Relaxed structures: NbTi3Si4

In NbTi3Si4, every Ti atom was replaced by Zr or Ta. Each began in the structure of NbTi3Si4, and the atoms and the lattice relaxed within its symmetry.

NbTa3Si4 (Pmmm), unstable to distortion according to a learned potential, relaxed in PBE (VASP):
{"group": "Pmmm", "cell": {"a": 3.567, "b": 4.702, "c": 7.552}, "sites": [["Nb", "1c", 0, 0, 0.5], ["Si", "2r", 0, 0.5, 0.2503], ["Si", "2s", 0.5, 0, 0.2502], ["Ta", "1a", 0, 0, 0], ["Ta", "1f", 0.5, 0.5, 0], ["Ta", "1h", 0.5, 0.5, 0.5]]}

NbZr3Si4 (Pmmm), held on the lattice of NbTi3Si4, relaxed in PBE (VASP):
{"group": "Pmmm", "cell": {"a": 3.589, "b": 4.388, "c": 7.593}, "sites": [["Nb", "1c", 0, 0, 0.5], ["Si", "2r", 0, 0.5, 0.2528], ["Si", "2s", 0.5, 0, 0.2549], ["Zr", "1a", 0, 0, 0], ["Zr", "1f", 0.5, 0.5, 0], ["Zr", "1h", 0.5, 0.5, 0.5]]}
